Relaxed structures: RuCo2NiAl4

One point defect at a time was put into RuCo2NiAl4: Al vacancy; Ru vacancy; N interstitial. The perfect cell has 32 atoms. Its lattice was held, and the atoms relaxed.

A neutral Al vacancy in RuCo2NiAl4 (P4/mmm), 32-atom cell, relaxed in r2SCAN:
{"group": "Imm2", "cell": {"a": 8.119, "b": 11.622, "c": 8.119}, "sites": [["Al", "2a", 0, 0, 0.2485], ["Al", "2b", 0, 0.5, 0.2501], ["Al", "2b", 0, 0.5, 0.7513], ["Al", "4c", 0.2471, 0, 0.9953], ["Al", "4c", 0.2498, 0.5, 0.0031], ["Al", "4d", 0, 0.248, 0.7504], ["Al", "4d", 0, 0.248, 0.2524], ["Al", "8e", 0.2496, 0.2505, 0.4992], ["Co", "8e", 0.249, 0.3762, 0.7502], ["Co", "8e", 0.2494, 0.374, 0.2482], ["Ni", "4d", 0, 0.1239, 0.9972], ["Ni", "4d", 0, 0.3738, 0.0003], ["Ru", "4d", 0, 0.1224, 0.5039], ["Ru", "4d", 0, 0.3755, 0.5016]]}

A neutral Al vacancy in RuCo2NiAl4 (P4/mmm), 32-atom cell, relaxed in PBEsol:
{"group": "Imm2", "cell": {"a": 8.103, "b": 11.633, "c": 8.103}, "sites": [["Al", "2a", 0, 0, 0.2496], ["Al", "2a", 0, 0, 0.752], ["Al", "2b", 0, 0.5, 0.2482], ["Al", "4c", 0.2464, 0.5, 0.9948], ["Al", "4c", 0.2492, 0, 0.0032], ["Al", "4d", 0, 0.2518, 0.7512], ["Al", "4d", 0, 0.2521, 0.2518], ["Al", "8e", 0.2499, 0.2496, 0.4992], ["Co", "8e", 0.2492, 0.1237, 0.7501], ["Co", "8e", 0.2498, 0.126, 0.2483], ["Ni", "4d", 0, 0.1262, 0.0004], ["Ni", "4d", 0, 0.3764, 0.9965], ["Ru", "4d", 0, 0.1244, 0.5015], ["Ru", "4d", 0, 0.378, 0.505]]}

A neutral Ru vacancy in RuCo2NiAl4 (P4/mmm), 32-atom cell, relaxed in r2SCAN:
{"group": "I4/mmm", "cell": {"a": 8.119, "c": 11.622}, "sites": [["Al", "16n", 0, 0.2459, 0.3796], ["Al", "16n", 0, 0.2524, 0.126], ["Co", "8f", 0.25, 0.25, 0.25], ["Co", "8h", 0.2475, 0.2475, 0], ["Ni", "4c", 0, 0.5, 0], ["Ni", "4d", 0, 0.5, 0.25], ["Ru", "2a", 0, 0, 0], ["Ru", "4e", 0, 0, 0.2521]]}

A neutral Ru vacancy in RuCo2NiAl4 (P4/mmm), 32-atom cell, relaxed in PBEsol:
{"group": "I4/mmm", "cell": {"a": 8.103, "c": 11.633}, "sites": [["Al", "16n", 0, 0.2458, 0.3796], ["Al", "16n", 0, 0.253, 0.126], ["Co", "8f", 0.25, 0.25, 0.25], ["Co", "8h", 0.2474, 0.2474, 0], ["Ni", "4c", 0, 0.5, 0], ["Ni", "4d", 0, 0.5, 0.25], ["Ru", "2a", 0, 0, 0], ["Ru", "4e", 0, 0, 0.2515]]}

A neutral N interstitial in RuCo2NiAl4 (P4/mmm), 32-atom cell, relaxed in r2SCAN:
{"group": "Fmm2", "cell": {"a": 11.482, "b": 11.622, "c": 11.482}, "sites": [["Al", "8d", 0.1193, 0, 0.876], ["Al", "8d", 0.1271, 0, 0.6291], ["Al", "8d", 0.1282, 0, 0.1264], ["Al", "8d", 0.1551, 0, 0.3799], ["Al", "16e", 0.1256, 0.249, 0.6282], ["Al", "16e", 0.1275, 0.2479, 0.8766], ["Co", "8c", 0, 0.1259, 0.7502], ["Co", "8c", 0, 0.1274, 0.2546], ["Co", "16e", 0.2481, 0.127, 0.0041], ["N", "4a", 0, 0, 0.3607], ["Ni", "16e", 0.2474, 0.1265, 0.7506], ["Ru", "8c", 0, 0.1229, 0.4995], ["Ru", "8c", 0, 0.1265, 0.0045]]}

A neutral N interstitial in RuCo2NiAl4 (P4/mmm), 32-atom cell, relaxed in PBEsol:
{"group": "Fmm2", "cell": {"a": 11.459, "b": 11.633, "c": 11.459}, "sites": [["Al", "8d", 0.119, 0, 0.8758], ["Al", "8d", 0.1271, 0, 0.6289], ["Al", "8d", 0.1283, 0, 0.1267], ["Al", "8d", 0.1561, 0, 0.3803], ["Al", "16e", 0.1256, 0.2491, 0.6283], ["Al", "16e", 0.1274, 0.2483, 0.8763], ["Co", "8c", 0, 0.1259, 0.2544], ["Co", "8c", 0, 0.1262, 0.7501], ["Co", "16e", 0.2479, 0.1273, 0.0042], ["N", "4a", 0, 0, 0.3617], ["Ni", "16e", 0.2471, 0.1266, 0.7504], ["Ru", "8c", 0, 0.1229, 0.4992], ["Ru", "8c", 0, 0.1266, 0.0046]]}
